Relaxed structures from a DFT study of O on C's site in C (Fd-3m)

They can include metastable forms and reference structures, such as a clean host or a free molecule. Learned potentials proposed many of the starting structures, and made any amorphous part.

A periodic cell (C127O, charge -1, atomic moments summing to 0.7 μB), relaxed in r2SCAN:
128
Lattice="7.1195 -7.1195 0 7.1195 0 7.1195 0 -7.1195 7.1195" pbc="T T T"
C 6.551 -5.782 1.329
C 4.888 -3.994 1.328
C 3.146 -2.236 1.327
C 1.519 -0.579 1.47
C 7.605 -8.453 2.225
C 5.748 -6.673 2.237
C 4.003 -4.892 2.223
C 2.234 -3.113 2.223
C 6.686 -7.559 3.102
C 4.889 -5.787 3.12
C 8.462 -5.796 3.091
C 3.121 -4.002 3.11
C 6.682 -4.015 3.099
C 1.337 -2.231 3.123
C 4.91 -2.225 3.116
C 3.146 -0.436 3.126
C 7.578 -10.231 4.002
C 5.793 -8.452 3.997
C 9.354 -8.45 4.004
C 4.014 -6.67 3.999
C 7.57 -6.673 3.993
C 2.235 -4.891 4.001
C 5.791 -4.896 3.998
C 4.01 -3.111 4.003
C 6.685 -9.344 4.889
C 4.907 -7.562 4.889
C 8.46 -7.562 4.89
C 3.145 -5.787 4.879
C 6.686 -5.783 4.887
C 10.235 -5.781 4.887
C 1.337 -3.99 4.882
C 4.912 -3.998 4.889
C 8.46 -3.999 4.891
C 3.121 -2.219 4.894
C 6.683 -2.208 4.906
C 4.888 -0.436 4.885
C 7.605 -12.008 5.78
C 5.794 -10.235 5.782
C 9.354 -10.229 5.782
C 7.569 -8.453 5.781
C 11.122 -8.45 5.782
C 4.014 -8.449 5.785
C 5.792 -6.67 5.78
C 9.342 -6.671 5.779
C 2.251 -6.647 5.782
C 4.024 -4.887 5.778
C 7.568 -4.889 5.78
C 5.791 -3.106 5.787
C 1.518 -5.643 6.535
C 6.685 -11.132 6.674
C 4.908 -9.343 6.671
C 8.461 -9.345 6.671
C 3.13 -7.56 6.674
C 6.683 -7.562 6.669
C 10.231 -7.562 6.671
C 4.909 -5.78 6.672
C 8.457 -5.781 6.671
C 11.991 -5.772 6.664
C 3.146 -3.987 6.678
C 6.686 -3.996 6.673
C 10.235 -3.995 6.673
C 4.889 -2.228 6.678
C 8.463 -2.201 6.687
C 6.551 -0.439 6.675
C 9.371 -12.01 7.538
O 7.179 -13.791 7.562
C 5.747 -11.995 7.56
C 4.014 -10.234 7.563
C 7.569 -10.24 7.56
C 11.133 -10.226 7.561
C 2.252 -8.451 7.586
C 5.794 -8.452 7.563
C 9.342 -8.455 7.562
C 12.868 -8.466 7.564
C 4.016 -6.671 7.562
C 7.566 -6.672 7.563
C 11.109 -6.671 7.562
C 5.793 -4.888 7.561
C 9.342 -4.888 7.562
C 7.57 -3.102 7.565
C 8.462 -11.142 8.436
C 6.686 -9.346 8.451
C 10.235 -9.346 8.452
C 4.909 -7.561 8.453
C 8.459 -7.562 8.453
C 11.991 -7.569 8.46
C 3.131 -5.782 8.45
C 6.683 -5.778 8.454
C 10.231 -5.78 8.453
C 4.906 -3.998 8.453
C 8.461 -3.998 8.453
C 6.685 -2.21 8.451
C 9.371 -13.814 9.342
C 7.565 -12.05 9.302
C 11.133 -12.013 9.341
C 5.791 -10.235 9.338
C 9.341 -10.24 9.339
C 12.912 -10.226 9.342
C 4.024 -8.455 9.345
C 7.568 -8.452 9.344
C 11.111 -8.457 9.348
C 5.795 -6.672 9.344
C 9.342 -6.671 9.346
C 7.569 -4.889 9.344
C 10.24 -11.123 10.228
C 8.46 -9.341 10.234
C 12.017 -9.342 10.233
C 6.686 -7.56 10.238
C 10.235 -7.561 10.238
C 4.908 -5.781 10.235
C 8.461 -5.779 10.235
C 6.685 -3.998 10.235
C 11.133 -13.791 11.125
C 9.342 -12.013 11.112
C 12.913 -12.01 11.127
C 7.569 -10.231 11.121
C 11.125 -10.231 11.123
C 5.79 -8.448 11.126
C 9.342 -8.447 11.132
C 7.57 -6.668 11.131
C 12.019 -11.12 12.012
C 10.24 -9.337 12.015
C 8.461 -7.546 12.034
C 6.685 -5.783 12.023
C 12.866 -13.788 12.887
C 11.11 -12.004 12.896
C 9.343 -10.221 12.904
C 7.565 -8.412 12.943
